Relaxed structures: LiBeP

In LiBeP, every Li atom was replaced by Cu, Ag or In. Each began in the structure of LiBeP, and the atoms and the lattice relaxed within its symmetry.

LiBeP (P4/nmm), relaxed in PBE (VASP):
{"group": "P4/nmm", "origin": 2, "cell": {"a": 3.604, "c": 5.996}, "sites": [["Be", "2a", 0.25, 0.75, 0], ["Li", "2c", 0.25, 0.25, 0.6482], ["P", "2c", 0.25, 0.25, 0.2185]]}

InBeP (P4/nmm), held on the lattice of LiBeP, relaxed in PBE (VASP):
{"group": "P4/nmm", "origin": 2, "cell": {"a": 3.605, "c": 5.994}, "sites": [["Be", "2a", 0.25, 0.75, 0], ["In", "2c", 0.25, 0.25, 0.6333], ["P", "2c", 0.25, 0.25, 0.1793]]}
